Tetragonal RbKHg2F6 from first principles

The starting structure is that of KHgF3 (Pm-3m), with half of the K replaced by Rb in one ordered arrangement.

PBEsol: plane-wave DFT (GPAW), gave the structure
HSE06@PBE: hybrid DFT (GPAW), at the PBEsol geometry
SevenNet-l3i5: machine-learned potential, relaxed for itself

Computing times, on virtual CPUs of a shared server
Method | k-points | One run
PBEsol (GPAW) | 6×6×3 | 3 min on 2 CPUs
HSE06@PBE (GPAW) | 3×3×2 | 2.6 min on 2 CPUs
SevenNet-l3i5 | n/a | under 1 s on 1 CPU
One run is the wall time to compute the 10-atom cell from scratch, at fixed geometry with those k-points, plus any analysis of its bands, orbitals and charges, which differs between methods.

A machine-learned potential finds that this structure, once disturbed, distorts and gains at least 29 meV per atom. The HSE06@PBE k-mesh misses a band edge, which was reached by a step of 0.27 eV along the PBEsol bands. Spin-orbit coupling is left out of the properties listed below, though the crystal holds Hg.

Property | Method and value
Band gap (eV) | PBEsol gives 0.56, HSE06@PBE gives 2.39
Formation energy (eV/atom) | PBEsol gives −1.960, SevenNet-l3i5 gives −2.009
Volume per atom (Å³) | PBEsol gives 18.63, SevenNet-l3i5 gives 19.52
Harmonic-mean electron mass (m_e) | PBEsol gives 0.348

In PBEsol the gap is indirect; the valence edge is mainly F p and Hg d; the conduction edge is mainly Hg s. In VASP, PBEsol gives a band gap of 0.39 eV.

At 0 K, SevenNet-l3i5 finds it unstable, with imaginary vibration at the zone centre (down to 72i cm⁻¹).

{"space_group": "P4/mmm (No. 123)", "abc_angstrom": [4.533, 4.533, 9.066], "angles": [90, 90, 90], "sites": [["F", "1c", 0.5, 0.5, 0], ["F", "4i", 0, 0.5, 0.2463], ["F", "1d", 0.5, 0.5, 0.5], ["K", "1a", 0, 0, 0], ["Rb", "1b", 0, 0, 0.5], ["Hg", "2h", 0.5, 0.5, 0.2493]]}

Hg has 6 F at 2.26 to 2.27 Å.